Relaxed structures: NaBiO3

In NaBiO3, one Na atom in 6 was replaced by Mg, Ag or Cd. All runs used one cell of 30 atoms, in which the atoms and the lattice relaxed.

NaBiO3 (R-3), relaxed in r2SCAN (VASP):
{"group": "R-3", "cell": {"a": 5.595, "c": 15.845}, "sites": [["Bi", "6c", 0, 0, 0.3437], ["Na", "6c", 0, 0, 0.1392], ["O", "18f", 0.0175, 0.3864, 0.925]]}

Mg substituting for Na in NaBiO3 (R-3), 1 in 6, relaxed in r2SCAN (VASP):
30
Lattice="-2.8093 4.8658 0 2.8093 4.8658 0 0 0 -15.3631" pbc="T T T"
Bi 0 3.244 -15.036
O 0.898 4.981 -14.084
O -1.754 6.464 -14.084
O 0.856 8.019 -14.084
Mg 0 0 -13.163
Na 0 6.488 -12.286
O -0.617 1.455 -11.603
O 1.858 3.604 -11.603
O -1.241 4.673 -11.603
Bi 0 3.244 -10.617
Bi 0 0 -10.078
O 0.739 1.753 -9.217
O -1.661 3.349 -9.217
O 0.922 4.629 -9.217
Na 0 6.488 -8.138
Na 0 3.244 -7.304
O -0.994 5.129 -6.309
O 1.673 6.307 -6.309
O -0.68 8.028 -6.309
Bi 0 0 -5.275
Bi 0 6.488 -4.95
O 1.138 5.046 -3.924
O -1.817 6.223 -3.924
O 0.679 8.194 -3.924
Na 0 3.244 -2.952
Na 0 0 -2.037
O -0.985 1.909 -1.041
O 1.649 3.059 -1.041
O -0.664 4.764 -1.041
Bi 0 6.488 -0.08

Mg substituting for Na in NaBiO3 (R-3), 1 in 6, relaxed in PBEsol (VASP):
30
Lattice="-2.8127 4.8717 0 2.8127 4.8717 0 0 0 -15.5014" pbc="T T T"
Bi 0 3.248 -15.171
O 0.893 4.982 -14.202
O -1.757 6.479 -14.202
O 0.865 8.026 -14.202
Mg 0 0 -13.289
Na 0 6.496 -12.381
O -0.608 1.456 -11.719
O 1.856 3.617 -11.719
O -1.248 4.67 -11.719
Bi 0 3.248 -10.715
Bi 0 0 -10.195
O 0.731 1.753 -9.313
O -1.66 3.362 -9.313
O 0.929 4.628 -9.313
Na 0 6.496 -8.221
Na 0 3.248 -7.359
O -1 5.143 -6.365
O 1.671 6.306 -6.365
O -0.672 8.038 -6.365
Bi 0 0 -5.314
Bi 0 6.496 -5.003
O 1.143 5.061 -3.958
O -1.814 6.223 -3.958
O 0.671 8.203 -3.958
Na 0 3.248 -2.987
Na 0 0 -2.046
O -0.991 1.917 -1.037
O 1.648 3.055 -1.037
O -0.657 4.771 -1.037
Bi 0 6.496 -0.058

Ag substituting for Na in NaBiO3 (R-3), 1 in 6, relaxed in r2SCAN (VASP):
30
Lattice="-2.8061 4.8603 0 2.8061 4.8603 0 0 0 -15.8419" pbc="T T T"
Bi 0 3.24 -15.688
O 0.681 4.948 -14.654
O -1.668 6.657 -14.654
O 0.987 7.837 -14.654
Ag 0 0 -13.698
Na 0 6.48 -12.765
O -0.692 1.538 -11.739
O 1.82 3.492 -11.739
O -1.128 4.691 -11.739
Bi 0 3.24 -10.704
Bi 0 0 -10.394
O 0.68 1.697 -9.357
O -1.676 3.423 -9.357
O 0.996 4.601 -9.357
Na 0 6.48 -8.366
Na 0 3.24 -7.471
O -0.987 5.119 -6.463
O 1.672 6.307 -6.463
O -0.686 8.016 -6.463
Bi 0 0 -5.444
Bi 0 6.48 -5.115
O 1.135 5.038 -4.09
O -1.817 6.218 -4.09
O 0.681 8.185 -4.09
Na 0 3.24 -3.1
Na 0 0 -2.209
O -0.981 1.875 -1.194
O 1.673 3.073 -1.194
O -0.692 4.773 -1.194
Bi 0 6.48 -0.185

Ag substituting for Na in NaBiO3 (R-3), 1 in 6, relaxed in PBEsol (VASP):
30
Lattice="-2.8106 4.8681 0 2.8106 4.8681 0 0 0 -15.8997" pbc="T T T"
Bi 0 3.245 -15.714
O 0.726 4.958 -14.681
O -1.69 6.629 -14.681
O 0.964 7.885 -14.681
Ag 0 0 -13.722
Na 0 6.491 -12.795
O -0.669 1.53 -11.836
O 1.82 3.524 -11.836
O -1.151 4.682 -11.836
Bi 0 3.245 -10.781
Bi 0 0 -10.462
O 0.679 1.703 -9.424
O -1.676 3.429 -9.424
O 0.997 4.605 -9.424
Na 0 6.491 -8.417
Na 0 3.245 -7.494
O -0.996 5.136 -6.492
O 1.671 6.306 -6.492
O -0.675 8.03 -6.492
Bi 0 0 -5.45
Bi 0 6.491 -5.139
O 1.14 5.055 -4.096
O -1.814 6.221 -4.096
O 0.674 8.197 -4.096
Na 0 3.245 -3.102
Na 0 0 -2.167
O -0.989 1.893 -1.171
O 1.666 3.065 -1.171
O -0.677 4.778 -1.171
Bi 0 6.491 -0.154

Cd substituting for Na in NaBiO3 (R-3), 1 in 6, relaxed in r2SCAN (VASP) (doubtful):
30
Lattice="-2.8246 4.8924 0 2.8246 4.8924 0 0 0 -15.637" pbc="T T T"
Bi 0 3.262 -15.43
O 0.75 4.993 -14.406
O -1.7 6.638 -14.406
O 0.95 7.938 -14.406
Cd 0 0 -13.46
Na 0 6.523 -12.52
O -0.656 1.501 -11.677
O 1.853 3.574 -11.677
O -1.197 4.71 -11.677
Bi 0 3.262 -10.663
Bi 0 0 -10.212
O 0.715 1.742 -9.294
O -1.674 3.403 -9.294
O 0.959 4.64 -9.294
Na 0 6.523 -8.256
Na 0 3.262 -7.384
O -0.998 5.16 -6.402
O 1.68 6.34 -6.402
O -0.681 8.069 -6.402
Bi 0 0 -5.382
Bi 0 6.523 -5.05
O 1.147 5.078 -4.023
O -1.825 6.252 -4.023
O 0.678 8.239 -4.023
Na 0 3.262 -3.068
Na 0 0 -2.189
O -0.973 1.884 -1.121
O 1.68 3.108 -1.121
O -0.707 4.794 -1.121
Bi 0 6.523 -0.171

Cd substituting for Na in NaBiO3 (R-3), 1 in 6, relaxed in PBEsol (VASP):
30
Lattice="-2.8274 4.8972 0 2.8274 4.8972 0 0 0 -15.7533" pbc="T T T"
Bi 0 3.265 -15.538
O 0.759 4.997 -14.503
O -1.707 6.639 -14.503
O 0.948 7.953 -14.503
Cd 0 0 -13.564
Na 0 6.53 -12.602
O -0.644 1.501 -11.785
O 1.85 3.589 -11.785
O -1.206 4.704 -11.785
Bi 0 3.265 -10.751
Bi 0 0 -10.32
O 0.707 1.741 -9.381
O -1.673 3.414 -9.381
O 0.966 4.639 -9.381
Na 0 6.53 -8.33
Na 0 3.265 -7.421
O -1.005 5.172 -6.447
O 1.678 6.338 -6.447
O -0.673 8.078 -6.447
Bi 0 0 -5.408
Bi 0 6.53 -5.091
O 1.153 5.093 -4.048
O -1.821 6.25 -4.048
O 0.668 8.246 -4.048
Na 0 3.265 -3.115
Na 0 0 -2.168
O -0.984 1.898 -1.117
O 1.676 3.096 -1.117
O -0.692 4.801 -1.117
Bi 0 6.53 -0.146
